Relaxed structures: Zr2TiSiO8

In Zr2TiSiO8, one Zr atom in 6 (site 1 of 2) was replaced by V, Nb or La. All runs used one cell of 36 atoms, in which the atoms and the lattice relaxed.

V substituting for Zr (site 1 of 2) in Zr2TiSiO8 (I-4m2), 1 in 6, spin-polarized, relaxed in PBE (VASP):
{"group": "I-4m2", "cell": {"a": 6.712, "c": 18.6}, "sites": [["O", "8i", 0, 0.1809, 0.8957], ["O", "8i", 0, 0.1828, 0.2235], ["O", "8i", 0, 0.1843, 0.5581], ["O", "8i", 0, 0.2962, 0.0188], ["O", "8i", 0, 0.3073, 0.35], ["O", "8i", 0, 0.3083, 0.6827], ["Si", "2b", 0, 0, 0.5], ["Si", "4e", 0, 0, 0.1642], ["Ti", "2d", 0, 0.5, 0.75], ["Ti", "4f", 0, 0.5, 0.0822], ["V", "2a", 0, 0, 0], ["Zr", "2c", 0, 0.5, 0.25], ["Zr", "4e", 0, 0, 0.333], ["Zr", "4f", 0, 0.5, 0.5819]]}

Nb substituting for Zr (site 1 of 2) in Zr2TiSiO8 (I-4m2), 1 in 6, spin-polarized, relaxed in PBE (VASP):
{"group": "I-4m2", "cell": {"a": 6.752, "c": 18.635}, "sites": [["Nb", "2a", 0, 0, 0], ["O", "8i", 0, 0.1798, 0.8952], ["O", "8i", 0, 0.1824, 0.2236], ["O", "8i", 0, 0.1835, 0.5582], ["O", "8i", 0, 0.3032, 0.0181], ["O", "8i", 0, 0.3068, 0.349], ["O", "8i", 0, 0.3087, 0.6828], ["Si", "2b", 0, 0, 0.5], ["Si", "4e", 0, 0, 0.1652], ["Ti", "2d", 0, 0.5, 0.75], ["Ti", "4f", 0, 0.5, 0.0835], ["Zr", "2c", 0, 0.5, 0.25], ["Zr", "4e", 0, 0, 0.3329], ["Zr", "4f", 0, 0.5, 0.5821]]}

La substituting for Zr (site 1 of 2) in Zr2TiSiO8 (I-4m2), 1 in 6, spin-polarized, relaxed in PBE (VASP):
{"group": "I-4m2", "cell": {"a": 6.868, "c": 18.832}, "sites": [["La", "2a", 0, 0, 0], ["O", "8i", 0, 0.1793, 0.5594], ["O", "8i", 0, 0.1834, 0.2286], ["O", "8i", 0, 0.1892, 0.8818], ["O", "8i", 0, 0.3063, 0.6845], ["O", "8i", 0, 0.3084, 0.3507], ["O", "8i", 0, 0.3267, 0.0119], ["Si", "2b", 0, 0, 0.5], ["Si", "4e", 0, 0, 0.172], ["Ti", "2d", 0, 0.5, 0.75], ["Ti", "4f", 0, 0.5, 0.0834], ["Zr", "2c", 0, 0.5, 0.25], ["Zr", "4e", 0, 0, 0.3355], ["Zr", "4f", 0, 0.5, 0.5857]]}
